Relaxed structures: Cd7S5Se2

In Cd7S5Se2, every Cd atom was replaced by Zn, Ge or Sn. Each began in the structure of Cd7S5Se2, and the atoms and the lattice relaxed within its symmetry.

Cd7S5Se2 (C2/m), relaxed in PBEsol:
{"group": "C2/m", "cell": {"a": 16.849, "b": 3.86, "c": 9.48, "beta": 112.02}, "sites": [["Cd", "2d", 0, 0.5, 0.5], ["Cd", "4i", 0.0737, 0, 0.2109], ["Cd", "4i", 0.1468, 0.5, 0.9429], ["Cd", "4i", 0.215, 0, 0.6357], ["S", "2b", 0, 0.5, 0], ["S", "4i", 0.1437, 0.5, 0.4229], ["S", "4i", 0.2154, 0, 0.1452], ["Se", "4i", 0.0736, 0, 0.7165]]}

Sn7S5Se2 (C2/m), unstable to distortion according to a learned potential, relaxed in PBEsol:
{"group": "C2/m", "cell": {"a": 17.885, "b": 4.107, "c": 10.034, "beta": 111.99}, "sites": [["S", "2b", 0, 0.5, 0], ["S", "4i", 0.1412, 0.5, 0.4266], ["S", "4i", 0.2182, 0, 0.1498], ["Se", "4i", 0.0731, 0, 0.7202], ["Sn", "2d", 0, 0.5, 0.5], ["Sn", "4i", 0.0735, 0, 0.2122], ["Sn", "4i", 0.146, 0.5, 0.9397], ["Sn", "4i", 0.2158, 0, 0.6389]]}

Sn7S5Se2 (C2/m), held on the lattice of Cd7S5Se2, relaxed in PBEsol:
{"group": "C2/m", "cell": {"a": 16.848, "b": 3.86, "c": 9.48, "beta": 112.02}, "sites": [["S", "2b", 0, 0.5, 0], ["S", "4i", 0.1396, 0.5, 0.4234], ["S", "4i", 0.222, 0, 0.1551], ["Se", "4i", 0.0734, 0, 0.7237], ["Sn", "2d", 0, 0.5, 0.5], ["Sn", "4i", 0.0744, 0, 0.2102], ["Sn", "4i", 0.1472, 0.5, 0.9452], ["Sn", "4i", 0.2138, 0, 0.6345]]}
